Trigonal Sr2TeBr2 from first principles

The starting structure is a calculated one, made by putting other elements into a structure from the Materials Project or the Crystallography Open Database and relaxing it with the learned potential PET-OMat. Relaxed with PBEsol (VASP) in place of PBEsol (Quantum ESPRESSO), this cell has proportions that differ by 8%, so its geometry is uncertain.

Method
The geometry is from HSE06 (VASP, 450 eV cutoff) under symmetry constraints. Single-point runs followed with LAK (VASP). Values from r2SCAN (VASP) and the machine-learned potential PET-OMat-S follow a separate relaxation.

Computing times, on virtual CPUs of a shared Intel Xeon server
Method | k-points | One run
HSE06 (VASP) | 3×3×2 | 3.5 min on 1 CPU
r2SCAN (VASP) | 6×6×3 | 98 s on 1 CPU
LAK (VASP) | 6×6×3 | 3.2 min on 1 CPU
HSE12s (VASP) | 3×3×2 | 99 s on 2 CPUs
PET-OMat-S | n/a | under 1 s on 1 CPU
One run is the wall time to compute the 5-atom cell from scratch, at fixed geometry with those k-points, plus any analysis of its bands, orbitals and charges, which differs between methods. Semilocal runs correct the energies, forces and stresses of HSE06 (VASP) and HSE12s (VASP) for a coarse k-mesh, and a single run's time leaves them out.

Spin-orbit coupling is left out of the properties listed below, though the crystal holds Te. The formation energy's elemental references include the Br2 molecule. The HSE06 k-mesh is coarse, which can put its gap about 0.05 eV off.

Structure
The crystal is trigonal (P-3m1). Its primitive cell in fractional coordinates:
a, b, c = 4.695, 4.695, 10.06 Å; α, β, γ = 90°, 90°, 120°
Br 0.3333 0.6667 0.6598
Br 0.6667 0.3333 0.3402
Sr 0.3333 0.6667 0.1949
Sr 0.6667 0.3333 0.8051
Te 0 0 0

Sr has 3 Br at 3.08 and 3 Te at 3.35 Å.

Properties
Property | Method and value
Band gap (eV) | HSE06 gives 3.73, r2SCAN gives 3.29, LAK gives 3.35
Formation energy (eV/atom) | HSE06 gives −2.193, r2SCAN gives −2.323, PET-OMat-S gives −2.060
Volume per atom (Å³) | HSE06 gives 38.41, r2SCAN gives 36.99, PET-OMat-S gives 39.54
Bulk modulus (GPa) | PET-OMat-S gives 11
Harmonic-mean electron mass (m_e) | r2SCAN gives 0.508, LAK gives 0.559
Harmonic-mean hole mass (m_e) | r2SCAN gives 0.77, LAK gives 0.82

In HSE06 the gap is indirect; the valence edge is mainly Te p.

Stability
At 0 K, PBEsol in the program Quantum ESPRESSO finds almost no stiffness against one strain, though PBEsol in the program VASP finds no imaginary vibration at the zone centre.